Relaxed structures from a DFT study of InAs (F-43m) with C on 3.7% of the In sites (6.6×10²⁰ cm⁻³); periodic array of neutral dopants, at the undoped r2SCAN+rVV10 lattice

They can include metastable forms, forms that only their symmetry keeps from distorting, and reference structures, such as a clean host or a free molecule. Many lattices were held, and may come from another functional.

A doped cell (In26CAs27), relaxed in r2SCAN on the undoped crystal's lattice:
{"group": "F-43m", "cell": {"a": 18.247}, "sites": [["As", "4c", 0.25, 0.25, 0.25], ["As", "16e", 0.0684, 0.0684, 0.9316], ["As", "16e", 0.0838, 0.0838, 0.5838], ["As", "24g", 0.082, 0.25, 0.75], ["As", "48h", 0.0832, 0.0832, 0.2503], ["C", "4a", 0, 0, 0], ["In", "16e", 0.1668, 0.1668, 0.3332], ["In", "16e", 0.1675, 0.1675, 0.6675], ["In", "24f", 0, 0, 0.334], ["In", "48h", 0.0004, 0.1628, 0.1628]]}
